Zr6Mn7Ga8Sn8 (I4/mmm)

The starting structure is that of Zr6Ru7Ga16 (Fm-3m), with Ru replaced by Mn, and the Ga on one of its sites replaced by Sn.

Method
VASP relaxed the atoms and the lattice in PBE, with PBE PAW potentials (Mn_pv, Ga_d, Zr_sv, Sn_d), a 520 eV cutoff, Gaussian smearing of 0.1 eV and 4×4×4 k-points along the computed cell's own vectors. The spins are collinear and spin–orbit coupling is left out, so no moment has an orbital part. An atom's moment is the part within a sphere round it, so the atoms' moments needn't add up to the cell's. In a test, such moments on V to Ni lay typically 0.2 to 0.4 μB from measured ordered moments. In a test, a search of spin orders like the one below ended with antiparallel spins for three in four known antiferromagnets, and with parallel ones for seven in eight ferromagnets.

Computing times, on virtual CPUs of a shared server
Method | k-points | Work | Runs | Total CPU time
PBE (VASP) | 4×4×4 | 1 cell of 29 atoms, relaxed | 14 | 41 h
A total includes any relaxation, mostly from another method's geometry, and further runs for band edges, spin states, other properties or references, whose cells and meshes can differ.

A machine-learned potential finds that the relaxed structure, once disturbed, distorts and gains about 26 meV per atom or more. The PBE formation energy is against the pure elements, each relaxed by the same method, and has no fitted corrections. In a test on known compounds, such values lay typically 0.05 eV per atom from measured enthalpies, and over 0.18 in one case of ten. It doesn't show whether the crystal is stable against other compounds.

Structure
The crystal is tetragonal (I4/mmm). Its 29-atom cell in JSON:
{"lattice_angstrom": [[0.0, 6.4381, 6.5889], [6.4381, 0.0, 6.5889], [6.4381, 6.4381, 0.0]], "species": ["Mn", "Mn", "Mn", "Mn", "Mn", "Mn", "Mn", "Ga", "Ga", "Ga", "Ga", "Ga", "Ga", "Ga", "Ga", "Zr", "Zr", "Zr", "Zr", "Zr", "Zr", "Sn", "Sn", "Sn", "Sn", "Sn", "Sn", "Sn", "Sn"], "fractional": [[0.0, 0.0, 0.0], [0.0, 0.0, 0.5], [0.5, 0.0, 0.5], [0.0, 0.5, 0.5], [0.5, 0.5, 0.0], [0.0, 0.5, 0.0], [0.5, 0.0, 0.0], [0.8786, 0.8786, 0.3542], [0.8887, 0.3542, 0.8786], [0.3542, 0.8887, 0.8786], [0.8786, 0.8786, 0.8887], [0.1214, 0.1214, 0.6458], [0.1113, 0.6458, 0.1214], [0.6458, 0.1113, 0.1214], [0.1214, 0.1214, 0.1113], [0.7205, 0.7205, 0.2795], [0.2706, 0.7294, 0.2706], [0.7294, 0.2706, 0.2706], [0.2795, 0.2795, 0.7205], [0.7294, 0.2706, 0.7294], [0.2706, 0.7294, 0.7294], [0.6516, 0.6516, 0.0411], [0.6557, 0.0411, 0.6516], [0.0411, 0.6557, 0.6516], [0.6516, 0.6516, 0.6557], [0.3484, 0.3484, 0.9589], [0.3443, 0.9589, 0.3484], [0.9589, 0.3443, 0.3484], [0.3484, 0.3484, 0.3443]]}

Spin moments in μB, in the same order of atoms:
PBE: −3.00 −2.82 2.82 2.82 −2.82 2.82 2.82 0.00 0.00 0.00 0.00 0.00 0.00 0.00 0.00 0.04 0.03 0.03 0.04 0.03 0.03 −0.02 −0.02 −0.02 −0.02 −0.02 −0.02 −0.02 −0.02

Results
Net spin moment of the 29-atom cell: PBE gives 2.82 μB
Formation energy: PBE gives −0.136 eV/atom
Volume: PBE gives 18.84 Å³ per atom

In PBE the state given has antiparallel spins that don't cancel, and no gap or one of under 0.1 eV. Its spins started with sizes of 4 μB on Mn. The crystal was first relaxed from a start with parallel spins, and two other patterns of signs were then tried at that geometry. The lower lay 39 meV per atom of Mn below the first state, so it was relaxed in its turn and is the one given. The first had antiparallel spins that don't cancel, with a net moment of 12.53 μB for this cell. An order that wasn't tried may lie lower. The relaxation kept the symmetry of the atoms and their starting spins. Any distortions of under 0.02 Å were then averaged out. The crystal started in the space group Fm-3m and ended in I4/mmm. That change may belong to this one state at 0 K, and need not be seen in a sample.